Crystal record: MnRuAs4 (P2/m)

The starting structure is a calculated one from the Open Quantum Materials Database.

r2SCAN: meta-GGA DFT (VASP), gave the structure
HSE06: hybrid DFT (VASP), at the r2SCAN geometry
PBEsol: plane-wave DFT (VASP), relaxed for itself

Computing times, on virtual CPUs of a shared Intel Xeon server
Method | k-points | One run
r2SCAN (VASP) | 6×12×6 | not given
r2SCAN (GPAW) | 6×12×6 | 4.9 min on 8 CPUs
PBEsol (VASP) | 6×12×6 | not given
MS-PBEl (VASP) | 6×12×6 | not given
HSE06 (VASP) | 6×12×6 | not given
PBEsol+DMFT (w2dynamics) | 12×6×6 | not given
One run is the wall time to compute the 6-atom cell from scratch, at fixed geometry with those k-points, plus any analysis of its bands, orbitals and charges, which differs between methods. HSE06 (VASP) takes its exact exchange from every second k-point along each axis. DMFT's k-points and times are for primitive cells, which can have fewer atoms, and one run covers its bands and all the iterations of its loop.

r2SCAN tends to overstate a metal's moments. The formation energy's elemental references include antiferromagnetic fcc Mn. HSE06 tends to make a metal's bands too wide and its moments too large, so a GGA is often nearer to measurement. The density of states is a broadened average over interpolated bands, and can be 20% or more from the value at the Fermi level itself. Bulk MnRuAs4 was computed with parallel spins. At its relaxed geometry under PBEsol, the lower of two antiparallel starts ends about 20 meV per magnetic atom higher, and no other order was tried. That test may not hold for r2SCAN, which finds much larger moments.

data_MnRuAs4
_symmetry_space_group_name_H-M 'P2/m'
_symmetry_Int_Tables_number 10
_cell_length_a 5.36
_cell_length_b 3.084
_cell_length_c 6.195
_cell_angle_alpha 90
_cell_angle_beta 90.48
_cell_angle_gamma 90
loop_
_atom_site_label
_atom_site_fract_x
_atom_site_fract_y
_atom_site_fract_z
Mn1 0 0 0
As1 0.1741 0 0.6309
As2 0.322 0.5 0.1307
Ru1 0.5 0.5 0.5

At 0 K, the machine-learned potential PET-OMat-S finds no imaginary vibration in a supercell of 24 atoms.

Formation energy (eV/atom): r2SCAN gives −0.336, PBEsol gives −0.333
Spin moment per atom (μB): r2SCAN gives 0.37, HSE06 gives 0.40, PBEsol gives 0.17
Volume per atom (Å³): r2SCAN gives 17.07, PBEsol gives 16.00
Density of states within 0.4 eV of E_F (states/eV per atom): r2SCAN gives 0.30, HSE06 gives 0.20, PBEsol gives 0.38

It has no band gap in r2SCAN, and the states at the Fermi level are mainly Mn d and Ru d. It has none in HSE06 either. Dynamical mean-field theory (PBEsol+DMFT in w2dynamics; U = 6 eV and J = 0.76 eV on Mn d; U = 4.7 eV and J = 0.62 eV on Ru d; a static U of 2 eV on As p) describes the paramagnet at 600 K. Such results depend on U and J, and some true Mott insulators stay metals. The paramagnet is a bad metal, in which d electrons of Mn scatter too strongly to form quasiparticles, so it has no mass enhancement. It has unscreened d moments of up to 2.2 μB.